Relaxed structures: InGaAl2N4

A uniaxial stress strained InGaAl2N4 along [0001]. Positive strain is tensile. Indices refer to the conventional cell of the ordered crystal (P3m1). The atoms and the rest of the lattice relaxed, so that the only stress is the imposed one.

InGaAl2N4 (P3m1), +1% uniaxial strain along [0001], relaxed in PBE (VASP):
{"group": "P3m1", "cell": {"a": 3.244, "c": 10.772}, "sites": [["Al", "1c", "2/3", "1/3", 0.5128], ["Al", "1c", "2/3", "1/3", 0.9904], ["Ga", "1a", 0, 0, 0.7524], ["In", "1a", 0, 0, 0.253], ["N", "1a", 0, 0, 0.4593], ["N", "1a", 0, 0, 0.9366], ["N", "1c", "2/3", "1/3", 0.1656], ["N", "1c", "2/3", "1/3", 0.6899]]}

InGaAl2N4 (P3m1), +2% uniaxial strain along [0001], relaxed in PBE (VASP):
{"group": "P3m1", "cell": {"a": 3.238, "c": 10.878}, "sites": [["Al", "1c", "2/3", "1/3", 0.5131], ["Al", "1c", "2/3", "1/3", 0.9908], ["Ga", "1a", 0, 0, 0.7528], ["In", "1a", 0, 0, 0.2534], ["N", "1a", 0, 0, 0.459], ["N", "1a", 0, 0, 0.9362], ["N", "1c", "2/3", "1/3", 0.1652], ["N", "1c", "2/3", "1/3", 0.6895]]}

InGaAl2N4 (P3m1), +3% uniaxial strain along [0001], relaxed in PBE (VASP):
{"group": "P3m1", "cell": {"a": 3.232, "c": 10.985}, "sites": [["Al", "1c", "2/3", "1/3", 0.5134], ["Al", "1c", "2/3", "1/3", 0.9912], ["Ga", "1a", 0, 0, 0.7531], ["In", "1a", 0, 0, 0.2537], ["N", "1a", 0, 0, 0.4587], ["N", "1a", 0, 0, 0.9359], ["N", "1c", "2/3", "1/3", 0.1648], ["N", "1c", "2/3", "1/3", 0.6891]]}

InGaAl2N4 (P3m1), +3% uniaxial strain along [0001], other dimensions held, relaxed in PBE (VASP):
{"group": "P3m1", "cell": {"a": 3.251, "c": 10.985}, "sites": [["Al", "1c", "2/3", "1/3", 0.5133], ["Al", "1c", "2/3", "1/3", 0.9911], ["Ga", "1a", 0, 0, 0.7529], ["In", "1a", 0, 0, 0.2532], ["N", "1a", 0, 0, 0.4589], ["N", "1a", 0, 0, 0.9361], ["N", "1c", "2/3", "1/3", 0.1651], ["N", "1c", "2/3", "1/3", 0.6893]]}
